Relaxed structures: Mg2ZnO3

In Mg2ZnO3, one Zn atom in 8 was replaced by Li, Al or Au. All runs used one cell of 48 atoms, in which the atoms and the lattice relaxed.

Mg2ZnO3 (P2/m), relaxed in r2SCAN:
{"group": "P2/m", "cell": {"a": 5.175, "b": 2.991, "c": 7.319, "beta": 90.03}, "sites": [["Mg", "1a", 0, 0, 0], ["Mg", "1e", 0.5, 0.5, 0], ["Mg", "2m", 0.3325, 0, 0.6653], ["O", "1c", 0, 0, 0.5], ["O", "1h", 0.5, 0.5, 0.5], ["O", "2m", 0.3369, 0, 0.1627], ["O", "2n", 0.1701, 0.5, 0.8351], ["Zn", "2n", 0.1665, 0.5, 0.3305]]}

Li substituting for Zn in Mg2ZnO3 (P2/m), 1 in 8, spin-polarized, relaxed in r2SCAN:
48
Lattice="5.1634 5.9633 0.0017 5.1634 -5.9633 0.0017 5.1609 0 -7.3028" pbc="T T T"
Mg 10.326 -2.979 -7.3
Mg 7.746 -1.488 -7.298
Mg 12.91 -1.494 -7.296
Mg 5.162 -0.003 -7.302
Mg 10.317 0.02 -7.269
Mg 7.764 1.491 -7.273
Mg 12.895 1.491 -7.297
Mg 10.317 2.961 -7.269
O 8.596 -2.982 -6.104
O 6.033 -1.49 -6.091
O 11.196 -1.491 -6.089
O 8.577 -0.024 -6.12
O 13.759 0 -6.102
O 6.036 1.491 -6.096
O 11.226 1.491 -6.109
O 8.577 3.005 -6.12
Zn 9.464 -4.472 -4.895
Mg 6.854 -3 -4.867
Zn 9.461 -1.441 -4.895
Mg 6.907 0.015 -4.862
Mg 12.017 0.018 -4.866
Li 9.466 1.491 -4.907
Mg 6.907 2.967 -4.862
Zn 9.461 4.422 -4.895
O 10.313 -2.978 -3.663
O 7.748 -1.491 -3.651
O 5.15 -0.004 -3.665
O 7.748 4.473 -3.651
O 7.746 -4.472 -3.648
O 5.182 -2.961 -3.621
O 10.345 -0.02 -3.619
O 7.706 1.491 -3.621
Mg 8.612 0.017 -2.461
Mg 8.612 2.965 -2.461
Zn 6.003 -4.472 -2.436
Mg 8.608 -2.979 -2.439
Zn 6.017 -1.492 -2.411
Mg 3.444 -0.003 -2.44
Zn 6.037 1.491 -2.416
Zn 6.017 4.473 -2.411
O 6.9 -2.995 -1.193
O 4.288 -1.49 -1.207
O 9.451 -1.492 -1.205
O 1.736 0.014 -1.195
O 6.899 -0.013 -1.192
O 4.296 1.491 -1.216
O 9.448 1.491 -1.2
O 6.899 2.995 -1.192

Li substituting for Zn in Mg2ZnO3 (P2/m), 1 in 8, spin-polarized, relaxed in PBEsol:
48
Lattice="5.168 5.9743 0.0037 5.168 -5.9743 0.0037 5.1628 0 -7.3086" pbc="T T T"
Mg 10.332 -2.984 -7.304
Mg 7.75 -1.49 -7.302
Mg 12.918 -1.497 -7.298
Mg 5.164 -0.003 -7.307
Mg 10.325 0.019 -7.275
Mg 7.768 1.494 -7.279
Mg 12.903 1.494 -7.299
Mg 10.325 2.968 -7.275
O 8.6 -2.988 -6.106
O 6.035 -1.493 -6.095
O 11.203 -1.494 -6.091
O 8.582 -0.022 -6.121
O 13.768 0.001 -6.102
O 6.037 1.494 -6.1
O 11.23 1.494 -6.109
O 8.582 3.009 -6.121
Zn 9.47 -4.481 -4.898
Mg 6.858 -3.005 -4.867
Zn 9.468 -1.441 -4.899
Mg 6.908 0.013 -4.861
Mg 12.026 0.018 -4.863
Li 9.479 1.494 -4.911
Mg 6.908 2.974 -4.861
Zn 9.468 4.429 -4.899
O 10.32 -2.983 -3.665
O 7.754 -1.494 -3.653
O 5.152 -0.004 -3.669
O 7.754 4.481 -3.653
O 7.752 -4.481 -3.649
O 5.186 -2.965 -3.62
O 10.354 -0.023 -3.617
O 7.71 1.494 -3.621
Mg 8.62 0.015 -2.461
Mg 8.62 2.972 -2.461
Zn 6.008 -4.481 -2.433
Mg 8.616 -2.984 -2.441
Zn 6.021 -1.497 -2.411
Mg 3.448 -0.003 -2.445
Zn 6.042 1.494 -2.418
Zn 6.021 4.484 -2.411
O 6.907 -3.002 -1.192
O 4.292 -1.492 -1.206
O 9.46 -1.495 -1.203
O 1.739 0.014 -1.195
O 6.904 -0.015 -1.192
O 4.303 1.494 -1.218
O 9.456 1.494 -1.197
O 6.904 3.002 -1.192

Al substituting for Zn in Mg2ZnO3 (P2/m), 1 in 8, relaxed in r2SCAN:
48
Lattice="5.1853 5.997 0.0047 5.1853 -5.997 0.0047 5.1786 0 -7.3322" pbc="T T T"
Mg 10.364 -5.992 -7.325
Mg 10.364 -3.003 -7.325
Mg 7.775 -1.5 -7.325
Mg 12.96 -1.498 -7.321
Mg 12.962 1.499 -7.323
O 8.597 -2.992 -6.143
O 6.08 -1.49 -6.128
O 11.265 -1.509 -6.124
O 13.783 -0.006 -6.138
O 8.679 0.11 -6.067
O 6.063 1.499 -6.127
O 8.679 2.888 -6.067
O 11.125 1.499 -6.047
Zn 9.502 -4.498 -4.899
Mg 6.903 -2.991 -4.867
Zn 9.512 -1.522 -4.89
Mg 6.899 0.001 -4.873
Mg 12.088 -0.008 -4.862
Al 9.496 1.499 -4.911
Mg 6.899 2.997 -4.873
Zn 9.512 4.52 -4.89
O 10.281 0.127 -3.788
O 7.909 1.499 -3.775
O 10.281 2.871 -3.788
O 7.766 -4.498 -3.66
O 7.758 -1.506 -3.653
O 7.758 4.504 -3.653
O 5.203 -0.006 -3.647
O 5.203 3.005 -3.647
Mg 3.457 0.003 -2.453
Mg 8.647 0.002 -2.45
Mg 8.647 2.997 -2.45
Zn 6.048 -4.498 -2.419
Mg 8.642 -3.002 -2.449
Zn 6.06 -1.483 -2.4
Zn 6.024 1.499 -2.404
Zn 6.06 4.482 -2.4
O 6.938 -2.988 -1.175
O 4.302 -1.501 -1.201
O 9.487 -1.497 -1.196
O 1.753 -0.01 -1.18
O 6.941 0.025 -1.173
O 4.289 1.499 -1.199
O 9.491 1.499 -1.207
O 6.941 2.973 -1.173
Mg 5.189 -0.005 -0.003
Mg 2.584 1.499 -0.01
Mg 5.189 3.003 -0.003

Al substituting for Zn in Mg2ZnO3 (P2/m), 1 in 8, relaxed in PBEsol:
48
Lattice="5.1919 6.0057 0.0042 5.1919 -6.0057 0.0042 5.1859 0 -7.3404" pbc="T T T"
Mg 10.378 -6.001 -7.334
Mg 10.378 -3.008 -7.334
Mg 7.787 -1.501 -7.333
Mg 12.979 -1.502 -7.329
Mg 12.978 1.501 -7.33
O 8.61 -2.996 -6.147
O 6.087 -1.492 -6.135
O 11.279 -1.511 -6.131
O 13.802 -0.007 -6.142
O 8.69 0.109 -6.074
O 6.07 1.501 -6.132
O 11.14 1.501 -6.054
O 8.69 2.894 -6.074
Zn 9.515 -4.504 -4.908
Mg 6.912 -2.994 -4.869
Zn 9.526 -1.523 -4.898
Mg 6.906 0.001 -4.875
Mg 12.104 -0.009 -4.864
Al 9.509 1.501 -4.918
Mg 6.906 3.002 -4.875
Zn 9.526 4.526 -4.898
O 10.296 0.124 -3.79
O 7.919 1.501 -3.779
O 10.296 2.879 -3.79
O 7.778 -4.504 -3.665
O 7.768 -1.507 -3.657
O 7.768 4.51 -3.657
O 5.211 -0.006 -3.65
O 5.211 3.009 -3.65
Mg 8.655 -3.006 -2.456
Mg 3.463 0.003 -2.461
Mg 8.659 0.001 -2.456
Mg 8.659 3.002 -2.456
Zn 6.055 -4.504 -2.42
Zn 6.068 -1.487 -2.401
Zn 6.033 1.501 -2.404
Zn 6.068 4.49 -2.401
O 6.945 -2.992 -1.181
O 4.308 -1.504 -1.205
O 9.5 -1.499 -1.201
O 1.753 -0.011 -1.185
O 6.95 0.025 -1.178
O 4.295 1.501 -1.202
O 9.504 1.501 -1.209
O 6.95 2.977 -1.178
Mg 5.196 -0.005 -0.005
Mg 2.586 1.501 -0.012
Mg 5.196 3.008 -0.005

Au substituting for Zn in Mg2ZnO3 (P2/m), 1 in 8, spin-polarized, relaxed in r2SCAN:
48
Lattice="5.1905 6.0423 0.0354 5.1905 -6.0423 0.0354 5.1404 0 -7.3369" pbc="T T T"
O 8.497 -0.114 -6.208
O 8.497 3.135 -6.208
O 8.582 -3.041 -6.124
O 5.994 -1.535 -6.109
O 11.185 -1.486 -6.074
O 13.772 0.02 -6.088
O 6.027 1.511 -6.117
O 11.257 1.511 -6.109
Zn 9.483 -4.532 -4.875
Zn 9.482 -1.516 -4.875
Mg 6.87 -0.017 -4.877
Au 9.497 1.511 -4.856
Mg 6.87 3.038 -4.877
Zn 9.482 4.537 -4.875
Mg 6.904 -3.002 -4.841
Mg 12.095 -0.019 -4.805
O 5.172 0.029 -3.651
O 5.172 2.992 -3.651
O 7.761 -4.532 -3.633
O 7.806 -1.487 -3.648
O 7.735 1.511 -3.604
O 7.806 4.508 -3.648
O 5.274 -2.885 -3.533
O 10.464 -0.136 -3.497
Zn 6.061 -4.532 -2.38
Mg 8.636 -3.015 -2.406
Zn 6.062 -1.465 -2.369
Mg 3.446 -0.006 -2.441
Mg 8.676 -0.02 -2.403
Zn 6.002 1.511 -2.387
Mg 8.676 3.041 -2.403
Zn 6.062 4.486 -2.369
O 6.93 -3.017 -1.151
O 4.291 -1.51 -1.184
O 1.739 -0.004 -1.186
O 6.925 0.009 -1.16
O 4.296 1.511 -1.174
O 9.493 1.511 -1.167
O 6.925 3.012 -1.16
O 9.482 -1.511 -1.149
Mg 5.187 -3.018 0.03
Mg 2.569 -1.544 -0.004
Mg 7.759 -1.477 0.031
Mg 5.148 -0.018 0.031
Mg 2.578 1.511 0.012
Mg 7.802 1.511 0.037
Mg 5.148 3.04 0.031
Mg 10.377 -0.003 0.065

Au substituting for Zn in Mg2ZnO3 (P2/m), 1 in 8, spin-polarized, relaxed in PBEsol:
48
Lattice="5.1948 6.0504 0.0357 5.1948 -6.0504 0.0357 5.1443 0 -7.3417" pbc="T T T"
O 8.503 -0.114 -6.21
O 8.503 3.14 -6.21
O 8.587 -3.046 -6.126
O 5.998 -1.537 -6.113
O 11.193 -1.488 -6.077
O 13.782 0.021 -6.091
O 6.03 1.513 -6.121
O 11.26 1.513 -6.109
Zn 9.49 -4.538 -4.881
Zn 9.489 -1.516 -4.881
Mg 6.876 -0.017 -4.877
Au 9.505 1.513 -4.859
Mg 6.876 3.042 -4.877
Zn 9.489 4.541 -4.881
Mg 6.907 -3.007 -4.84
Mg 12.102 -0.018 -4.804
O 7.815 -1.489 -3.651
O 5.178 0.031 -3.653
O 5.178 2.994 -3.653
O 7.815 4.514 -3.651
O 7.768 -4.538 -3.635
O 7.748 1.513 -3.61
O 5.282 -2.885 -3.532
O 10.476 -0.14 -3.497
Zn 6.065 -4.538 -2.381
Mg 8.644 -3.019 -2.411
Zn 6.067 -1.464 -2.366
Mg 3.449 -0.006 -2.446
Mg 8.686 -0.018 -2.411
Zn 6.003 1.513 -2.386
Mg 8.686 3.043 -2.411
Zn 6.067 4.49 -2.366
O 6.935 -3.021 -1.153
O 4.295 -1.512 -1.184
O 1.74 -0.004 -1.188
O 6.929 0.012 -1.164
O 4.299 1.513 -1.174
O 9.501 1.513 -1.168
O 6.929 3.013 -1.164
O 9.489 -1.513 -1.149
Mg 5.191 -3.022 0.03
Mg 2.569 -1.548 -0.006
Mg 7.764 -1.477 0.03
Mg 5.15 -0.017 0.034
Mg 2.581 1.513 0.015
Mg 7.809 1.513 0.037
Mg 5.15 3.042 0.034
Mg 10.386 -0.003 0.065
